Relaxed structures: LuNbO2Se2

Hydrostatic pressure was applied to LuNbO2Se2. The atoms and the lattice relaxed at each pressure.

LuNbO2Se2 (P-4m2), at 2 GPa, relaxed in LDA (VASP):
{"group": "P-4m2", "cell": {"a": 3.482, "c": 8.815}, "sites": [["Lu", "1a", 0, 0, 0], ["Nb", "1c", 0.5, 0.5, 0.5], ["O", "2g", 0, 0.5, 0.8765], ["Se", "2g", 0, 0.5, 0.3099]]}

LuNbO2Se2 (P-4m2), at 4 GPa, relaxed in LDA (VASP):
{"group": "P-4m2", "cell": {"a": 3.454, "c": 8.736}, "sites": [["Lu", "1a", 0, 0, 0], ["Nb", "1c", 0.5, 0.5, 0.5], ["O", "2g", 0, 0.5, 0.8738], ["Se", "2g", 0, 0.5, 0.3075]]}

LuNbO2Se2 (P-4m2), at 8 GPa, relaxed in LDA (VASP):
{"group": "P-4m2", "cell": {"a": 3.401, "c": 8.63}, "sites": [["Lu", "1a", 0, 0, 0], ["Nb", "1c", 0.5, 0.5, 0.5], ["O", "2g", 0, 0.5, 0.8701], ["Se", "2g", 0, 0.5, 0.3039]]}
